Computed properties of YTiSO6 (P312)

YTiSO6 was built from LaTiSO6 (P312; itself made from LaTiTeO6 by substitution) by replacing La by Y.

How was it computed?
The geometry is from PBE (VASP, 520 eV cutoff) under symmetry constraints. Values from the machine-learned potential MACE-MPA-0 follow a separate relaxation.

Computing times, on virtual CPUs of a shared server
Method | k-points | One run
PBE (VASP) | 8×8×7 | 94 s on 2 CPUs
MACE-MPA-0 | n/a | under 1 s on 1 CPU
One run is the wall time to compute the 9-atom cell from scratch, at fixed geometry with those k-points, plus any analysis of its bands, orbitals and charges, which differs between methods.

A machine-learned potential finds that this structure, once disturbed, distorts and gains at least 110 meV per atom. The density of states is a broadened average over interpolated bands, and can be 20% or more from the value at the Fermi level itself. The formation energy's elemental references include the S8 molecule.

What does the calculation predict?
Method | Formation energy (eV/atom) | Volume per atom (Å³) | Bulk modulus (GPa) | Density of states at E_F (states/eV per atom)
PBE | −2.184 | 11.45 | n/a | 0.50
MACE-MPA-0 | −2.343 | 11.26 | 143 | n/a

It has no band gap in PBE, and the states at the Fermi level are mainly O p and Ti d.

What is known of its stability?
At 0 K, MACE-MPA-0 finds no imaginary vibration in a supercell of 72 atoms.

Where are the atoms?
The crystal is trigonal (P312). Its primitive cell in fractional coordinates:
a, b, c = 4.974, 4.974, 4.808 Å; α, β, γ = 90°, 90°, 120°
O 0.3131 0.949 0.7903
O 0.051 0.3641 0.7903
O 0.6359 0.6869 0.7903
O 0.051 0.6869 0.2097
O 0.3131 0.3641 0.2097
O 0.6359 0.949 0.2097
S 0.3333 0.6667 0
Ti 0 0 0
Y 0.6667 0.3333 0.5